Monoclinic WMoSe3Te from first principles

The starting structure is that of WSe2 (P6_3/mmc), with 1/4 of the Se replaced by Te and 1/2 of the W replaced by Mo in one ordered arrangement.

PBE+D3(BJ): plane-wave DFT (VASP), gave the structure
HSE06@PBE: hybrid DFT (GPAW), at the PBE+D3(BJ) geometry
SevenNet-l3i5+D3(BJ): machine-learned potential, relaxed for itself

Computing times, on virtual CPUs of a shared server
Method | k-points | One run
PBE+D3(BJ) (VASP) | 7×5×7 | not given
r2SCAN (VASP) | 7×5×7 | not given
HSE06@PBE (GPAW) | 4×3×4 | 20 min on 8 CPUs
SevenNet-l3i5+D3(BJ) | n/a | under 1 s on 1 CPU
One run is the wall time to compute the 12-atom cell from scratch, at fixed geometry with those k-points, plus any analysis of its bands, orbitals and charges, which differs between methods.

The HSE06@PBE k-mesh misses a band edge, which was reached by a step of 0.21 eV along the PBE+D3(BJ) bands. Spin-orbit coupling is left out of the properties listed below, though the crystal holds Te and W.

Property | PBE+D3(BJ) | HSE06@PBE | SevenNet-l3i5+D3(BJ)
Band gap (eV) | 0.61 | 1.04 | n/a
Formation energy (eV/atom) | −0.496 | n/a | −0.515
Volume per atom (Å³) | 20.92 | n/a | 20.93
Bulk modulus (GPa) | n/a | n/a | 51

In PBE+D3(BJ) the gap is indirect; the valence edge is mainly Mo d, W d and Se p; the conduction edge is mainly Mo d and W d.

At 0 K, SevenNet-l3i5+D3(BJ) finds no imaginary vibration in a supercell of 24 atoms.

data_WMoSe3Te
_symmetry_space_group_name_H-M 'C2/m'
_symmetry_Int_Tables_number 12
_cell_length_a 26.694
_cell_length_b 3.332
_cell_length_c 5.764
_cell_angle_alpha 90
_cell_angle_beta 101.64
_cell_angle_gamma 90
loop_
_atom_site_label
_atom_site_fract_x
_atom_site_fract_y
_atom_site_fract_z
Se1 0.1931 0 0.3642
Se2 0.0655 0 0.2431
Se3 0.3081 0 0.1388
Mo1 0.8707 0 0.0271
Te1 0.4434 0 0.2623
W1 0.3709 0 0.5326